Trigonal NaCu2LaP2 from first principles

This crystal was modelled from NaLi2LaP2 (P-3m1) by replacing Li by Cu.

Method
We optimised the atoms and lattice with plane-wave r2SCAN in VASP, keeping the symmetry. For comparison we relaxed it with PBEsol (GPAW), the machine-learned potential PET-OMAD-S and vdW-DF2 (VASP).

Computing times, on virtual CPUs of a shared AMD EPYC server
Method | k-points | One run
r2SCAN (VASP) | 11×11×6 | not given
r2SCAN (GPAW) | 11×11×6 | 5.6 min on 8 CPUs
PBEsol (GPAW) | 11×11×6 | 5.8 min on 2 CPUs
vdW-DF2 (VASP) | 11×11×6 | not given
HSE06 (VASP) | 10×10×6 | not given
PET-OMAD-S | n/a | under 1 s on 1 CPU
One run is the wall time to compute the 6-atom cell from scratch, at fixed geometry with those k-points, plus any analysis of its bands, orbitals and charges, which differs between methods. HSE06 (VASP) takes its exact exchange from every second k-point along each axis.

The formation energy's elemental references include orthorhombic P. vdW-DF2 is the second nonlocal van der Waals functional, made for molecules. The density of states is a broadened average over interpolated bands, and can be 20% or more from the value at the Fermi level itself.

Structure
The crystal is trigonal (P-3m1). Its primitive cell in JSON:
{"lattice_angstrom": [[4.0571, 0.0, 0.0], [-2.0285, 3.5135, 0.0], [0.0, 0.0, 7.9928]], "species": ["Cu", "Cu", "Na", "P", "P", "La"], "fractional": [[0.3333, 0.6667, 0.2377], [0.6667, 0.3333, 0.7623], [0.0, 0.0, 0.0], [0.3333, 0.6667, 0.7429], [0.6667, 0.3333, 0.2571], [0.0, 0.0, 0.5]]}

Properties
Property | Method and value
Formation energy (eV/atom) | r2SCAN gives −0.841, PBEsol gives −0.729, PET-OMAD-S gives −0.730, vdW-DF2 gives −0.769
Volume per atom (Å³) | r2SCAN gives 18.99, PBEsol gives 18.65, PET-OMAD-S gives 18.64, vdW-DF2 gives 20.88
Bulk modulus (GPa) | PET-OMAD-S gives 51
Density of states at E_F (states/eV per atom) | r2SCAN gives 0.11, PBEsol gives 0.13, vdW-DF2 gives 0.08

It has no band gap in r2SCAN. It has none in HSE06 either.

Stability
At 0 K, PET-OMAD-S finds no imaginary vibration in a supercell of 24 atoms.